Relaxed structures: InSnBi

In InSnBi, every Bi atom was replaced by P, As or Sb. Each began in the structure of InSnBi, and the atoms and the lattice relaxed within its symmetry.

InSnBi (I4mm), relaxed in PBEsol (VASP):
{"group": "I4mm", "cell": {"a": 3.582, "c": 12.905}, "sites": [["Bi", "2a", 0, 0, 0.3261], ["In", "2a", 0, 0, 0.9992], ["Sn", "2a", 0, 0, 0.6587]]}

InSnBi (I4mm), relaxed in SCAN+rVV10 (VASP) (doubtful: it relaxed to a cell whose proportions differ from the given one's by over 8%):
{"group": "I4mm", "cell": {"a": 3.723, "c": 12.118}, "sites": [["Bi", "2a", 0, 0, 0.3227], ["In", "2a", 0, 0, 0.9982], ["Sn", "2a", 0, 0, 0.6632]]}

InSnP (I4mm), unstable to distortion according to a learned potential, relaxed in r2SCAN (VASP):
{"group": "I4mm", "cell": {"a": 3.511, "c": 11.455}, "sites": [["In", "2a", 0, 0, 0.9762], ["P", "2a", 0, 0, 0.3125], ["Sn", "2a", 0, 0, 0.6954]]}

InSnP (I4mm), unstable to distortion according to a learned potential, relaxed in SCAN+rVV10 (VASP):
{"group": "I4mm", "cell": {"a": 3.491, "c": 11.351}, "sites": [["In", "2a", 0, 0, 0.9764], ["P", "2a", 0, 0, 0.3145], ["Sn", "2a", 0, 0, 0.6932]]}

InSnAs (I4mm), unstable to distortion according to a learned potential, relaxed in r2SCAN (VASP):
{"group": "I4mm", "cell": {"a": 3.613, "c": 11.533}, "sites": [["As", "2a", 0, 0, 0.3147], ["In", "2a", 0, 0, 0.9783], ["Sn", "2a", 0, 0, 0.6911]]}

InSnAs (I4mm), unstable to distortion according to a learned potential, relaxed in SCAN+rVV10 (VASP):
{"group": "I4mm", "cell": {"a": 3.567, "c": 11.347}, "sites": [["As", "2a", 0, 0, 0.3204], ["In", "2a", 0, 0, 0.9781], ["Sn", "2a", 0, 0, 0.6856]]}

InSnSb (I4mm), unstable to distortion according to a learned potential, relaxed in r2SCAN (VASP):
{"group": "I4mm", "cell": {"a": 3.775, "c": 11.794}, "sites": [["In", "2a", 0, 0, 0.9881], ["Sb", "2a", 0, 0, 0.3168], ["Sn", "2a", 0, 0, 0.6792]]}

InSnSb (I4mm), unstable to distortion according to a learned potential, relaxed in SCAN+rVV10 (VASP):
{"group": "I4mm", "cell": {"a": 3.709, "c": 11.682}, "sites": [["In", "2a", 0, 0, 0.9896], ["Sb", "2a", 0, 0, 0.321], ["Sn", "2a", 0, 0, 0.6735]]}

InSnSb (I4mm), held on the lattice of InSnBi, relaxed in PBEsol (VASP):
{"group": "I4mm", "cell": {"a": 3.582, "c": 12.904}, "sites": [["In", "2a", 0, 0, 0.9929], ["Sb", "2a", 0, 0, 0.3232], ["Sn", "2a", 0, 0, 0.668]]}

InSnSb (I4mm), held on the lattice of InSnBi, relaxed in r2SCAN (VASP):
{"group": "I4mm", "cell": {"a": 3.675, "c": 12.711}, "sites": [["In", "2a", 0, 0, 0.9896], ["Sb", "2a", 0, 0, 0.3166], ["Sn", "2a", 0, 0, 0.678]]}

InSnSb (I4mm), held on the lattice of InSnBi, relaxed in SCAN+rVV10 (VASP) (doubtful: it relaxed to a cell whose proportions differ from the given one's by over 8%):
{"group": "I4mm", "cell": {"a": 3.723, "c": 12.121}, "sites": [["In", "2a", 0, 0, 0.9857], ["Sb", "2a", 0, 0, 0.3194], ["Sn", "2a", 0, 0, 0.679]]}
